Computed properties of Fe3CoNi2Sn6 (Cmmm)

This crystal was modelled from FeCoSn2 (P6/mmm; itself made from FeSn by substitution) by replacing 66.7% of the Co by Ni in an ordered pattern.

Quantum ESPRESSO relaxed the cell in PBE, with SPMS 1.0 norm-conserving PBE pseudopotentials, cutoffs of 70 Ry for the orbitals and 280 Ry for the density, and Gaussian smearing of 0.1 eV. That geometry also served for LDA (VASP). A copy was also relaxed with the machine-learned potential MACE-MPA-0.

Computing times, on virtual CPUs of a shared server
Method | k-points | One run
PBE (Quantum ESPRESSO) | 7×7×4 | 7.5 min on 16 CPUs
LDA (VASP) | 7×7×4 | not given
MACE-MPA-0 | n/a | under 1 s on 1 CPU
One run is the wall time to compute the 12-atom cell from scratch, at fixed geometry with those k-points, plus any analysis of its bands, orbitals and charges, which differs between methods.

The density of states is a broadened average over interpolated bands, and can be 20% or more from the value at the Fermi level itself. The spins were started parallel, and another order may lie lower.

Property | Method and value
Formation energy (eV/atom) | PBE gives −0.084, MACE-MPA-0 gives −0.086
Spin moment per atom (μB) | PBE gives 0.52, LDA gives 0.45
Volume per atom (Å³) | PBE gives 17.85, MACE-MPA-0 gives 17.59
Bulk modulus (GPa) | MACE-MPA-0 gives 110
Density of states within 0.4 eV of E_F (states/eV per atom) | PBE gives 0.71, LDA gives 0.82

It has no band gap in PBE. Local-orbital LDA in the program CP2K has no result, as it didn't converge within the allowed steps.

At 0 K, MACE-MPA-0 finds no imaginary vibration in a supercell of 48 atoms.

The crystal is orthorhombic, Cmmm (No. 65), with a = 5.266 Å, b = 9.259 Å, c = 8.788 Å. Its sites are Fe 4e (1/4, 1/4, 0), 2b (0, 1/2, 0); Ni 4f (1/4, 1/4, 1/2); Co 2c (0, 1/2, 1/2); Sn 2a (0, 0, 0), 8n (0, 0.336, 0.255), 2d (0, 0, 1/2).